Ca2Cu3AlGa4 (P-4m2)

This crystal was modelled from Ca2Cu3AlGe4 (P-4m2) by replacing Ge by Ga.

The geometry is from r2SCAN (VASP, 500 eV cutoff) under symmetry constraints. Values from the machine-learned potential PET-OMat-S follow a separate relaxation.

Computing times, on virtual CPUs of a shared Intel Xeon server
Method | k-points | One run
r2SCAN (VASP) | 7×7×3 | not given
r2SCAN (GPAW) | 7×7×3 | 3.2 min on 2 CPUs
TM (VASP) | 7×7×3 | not given
PET-OMat-S | n/a | under 1 s on 1 CPU
One run is the wall time to compute the 10-atom cell from scratch, at fixed geometry with those k-points, plus any analysis of its bands, orbitals and charges, which differs between methods.

The density of states is a broadened average over interpolated bands, and can be 20% or more from the value at the Fermi level itself.

data_Ca2Cu3AlGa4
_symmetry_space_group_name_H-M 'P-4m2'
_symmetry_Int_Tables_number 115
_cell_length_a 4.06
_cell_length_b 4.06
_cell_length_c 10.815
_cell_angle_alpha 90
_cell_angle_beta 90
_cell_angle_gamma 90
loop_
_atom_site_label
_atom_site_fract_x
_atom_site_fract_y
_atom_site_fract_z
Al1 0.5 0.5 0
Ca1 0 0.5 0.255
Cu1 0 0 0
Cu2 0.5 0 0.3671
Ga1 0.5 0.5 0.5
Ga2 0 0 0.5
Ga3 0.5 0 0.1428

Property | Method and value
Formation energy (eV/atom) | r2SCAN gives −0.375, PET-OMat-S gives −0.338
Volume per atom (Å³) | r2SCAN gives 17.83, PET-OMat-S gives 18.35
Bulk modulus (GPa) | PET-OMat-S gives 66
Density of states at E_F (states/eV per atom) | r2SCAN gives 0.39

It has no band gap in r2SCAN.

At 0 K, PET-OMat-S finds no imaginary vibration in a supercell of 40 atoms.